Relaxed structures: LiLaIn6

One point defect at a time was put into LiLaIn6: La-on-Li antisite; In vacancy (next to 8 In and 4 La). The perfect cell has 32 atoms. Its lattice was held, and the atoms relaxed.

A neutral La-on-Li antisite in LiLaIn6 (P4/mmm), 32-atom cell, relaxed in PBEsol:
{"group": "I4/mmm", "cell": {"a": 9.295, "c": 17.938}, "sites": [["In", "8f", 0.25, 0.25, 0.25], ["In", "8h", 0.2445, 0.2445, 0.5], ["In", "16n", 0, 0.2456, 0.3823], ["In", "16n", 0, 0.2609, 0.1185], ["La", "2a", 0, 0, 0], ["La", "4d", 0, 0.5, 0.25], ["La", "4e", 0, 0, 0.2443], ["Li", "2b", 0, 0, 0.5], ["Li", "4c", 0, 0.5, 0]]}

A neutral In vacancy (next to 8 In and 4 La) in LiLaIn6 (P4/mmm), 32-atom cell, relaxed in PBEsol:
{"group": "I4/mmm", "cell": {"a": 9.295, "c": 17.938}, "sites": [["In", "2a", 0, 0, 0], ["In", "4c", 0, 0.5, 0], ["In", "4d", 0, 0.5, 0.25], ["In", "4e", 0, 0, 0.2467], ["In", "16n", 0, 0.2452, 0.3653], ["In", "16n", 0, 0.251, 0.1334], ["La", "8h", 0.2478, 0.2478, 0.5], ["Li", "8f", 0.25, 0.25, 0.25]]}
